Relaxed structures: Ge

A uniaxial stress strained pure Ge along [110]. Positive strain is tensile. The atoms and the rest of the lattice relaxed, so that the only stress is the imposed one.

Ge (P43212), -1.2% uniaxial strain along [110], relaxed in PBE (GPAW):
{"group": "C222_1", "cell": {"a": 8.403, "b": 8.54, "c": 7.191}, "sites": [["Ge", "4a", 0.0856, 0, 0], ["Ge", "4b", 0, 0.4123, 0.25], ["Ge", "8c", 0.1004, 0.2311, 0.5005], ["Ge", "8c", 0.231, 0.3998, 0.75]]}

Ge (P43212), +1.2% uniaxial strain along [110], relaxed in PBE (GPAW):
{"group": "C222_1", "cell": {"a": 8.472, "b": 8.607, "c": 7.156}, "sites": [["Ge", "4a", 0.0855, 0.5, 0], ["Ge", "4b", 0, 0.0875, 0.75], ["Ge", "8c", 0.1003, 0.2696, 0.4997], ["Ge", "8c", 0.2303, 0.1001, 0.2501]]}

Ge (P43212), +2.4% uniaxial strain along [110], relaxed in PBE (GPAW):
{"group": "C222_1", "cell": {"a": 8.441, "b": 8.709, "c": 7.141}, "sites": [["Ge", "4a", 0.0844, 0.5, 0], ["Ge", "4b", 0, 0.0884, 0.75], ["Ge", "8c", 0.1003, 0.2699, 0.4995], ["Ge", "8c", 0.2299, 0.1, 0.2504]]}

Ge (P43212), +2.4% uniaxial strain along [110], other dimensions held, relaxed in PBE (GPAW):
{"group": "C222_1", "cell": {"a": 8.505, "b": 8.709, "c": 7.173}, "sites": [["Ge", "4a", 0.0842, 0.5, 0], ["Ge", "4b", 0, 0.0872, 0.75], ["Ge", "8c", 0.1006, 0.2699, 0.5013], ["Ge", "8c", 0.23, 0.1003, 0.252]]}
